Relaxed structures: Ta2NbC3

In Ta2NbC3, every Nb atom was replaced by Ti or Hf. Each began in the structure of Ta2NbC3, and the atoms and the lattice relaxed within its symmetry.

Ta2TiC3 (I4/mmm), relaxed in PBE (VASP):
{"group": "I4/mmm", "cell": {"a": 3.14, "c": 13.292}, "sites": [["C", "2b", 0, 0, 0.5], ["C", "4e", 0, 0, 0.1651], ["Ta", "4e", 0, 0, 0.3371], ["Ti", "2a", 0, 0, 0]]}

Ta2HfC3 (I4/mmm), held on the lattice of Ta2NbC3, relaxed in PBE (VASP):
{"group": "I4/mmm", "cell": {"a": 3.167, "c": 13.456}, "sites": [["C", "2b", 0, 0, 0.5], ["C", "4e", 0, 0, 0.1687], ["Hf", "2a", 0, 0, 0], ["Ta", "4e", 0, 0, 0.3336]]}

Ta2HfC3 (I4/mmm), held on the lattice of Ta2NbC3, relaxed in r2SCAN (our DFT code):
{"group": "I4/mmm", "cell": {"a": 3.158, "c": 13.424}, "sites": [["C", "2b", 0, 0, 0.5], ["C", "4e", 0, 0, 0.1688], ["Hf", "2a", 0, 0, 0], ["Ta", "4e", 0, 0, 0.3336]]}
